RuNi2Si6 (I4/mmm)

This crystal was modelled from RuCo2Si6 (I4/mmm; itself made from CoSi2 by substitution) by replacing Co by Ni.

How was it computed?
The geometry is from PBEsol (GPAW, 650 eV cutoff) under symmetry constraints. Values from the machine-learned potential PET-OMat-S and RPBE (VASP) follow a separate relaxation.

Computing times, on virtual CPUs of a shared server
Method | k-points | One run
PBEsol (GPAW) | 9×9×9 | 3.6 min on 8 CPUs
RPBE (VASP) | 9×9×9 | not given
rSCAN (VASP) | 9×9×9 | not given
PET-OMat-S | n/a | under 1 s on 1 CPU
One run is the wall time to compute the 9-atom cell from scratch, at fixed geometry with those k-points, plus any analysis of its bands, orbitals and charges, which differs between methods.

The density of states is a broadened average over interpolated bands, and can be 20% or more from the value at the Fermi level itself. The properties listed below are for a state with no moment on Ni.

What does the calculation predict?
Property | Method and value
Formation energy (eV/atom) | PBEsol gives −0.440, PET-OMat-S gives −0.359, RPBE gives −0.329
Volume per atom (Å³) | PBEsol gives 13.64, PET-OMat-S gives 13.94, RPBE gives 14.16
Bulk modulus (GPa) | PET-OMat-S gives 155
Density of states at E_F (states/eV per atom) | PBEsol gives 0.28, RPBE gives 0.29

It has no band gap in PBEsol, and the states at the Fermi level are mainly Si p, Ni d and Ru d.

What is known of its stability?
At 0 K, PET-OMat-S finds no imaginary vibration in a supercell of 36 atoms.

Where are the atoms?
The crystal is tetragonal (I4/mmm). Its primitive cell in fractional coordinates:
a, b, c = 3.84, 3.84, 8.757 Å; α, β, γ = 102.67°, 77.33°, 90°
Si 0.9111 0.5889 0.1778
Si 0.75 0.75 0.5
Si 0.5889 0.9111 0.8222
Si 0.4111 0.0889 0.1778
Si 0.25 0.25 0.5
Si 0.0889 0.4111 0.8222
Ni 0.1728 0.8272 0.6544
Ni 0.8272 0.1728 0.3456
Ru 0.5 0.5 0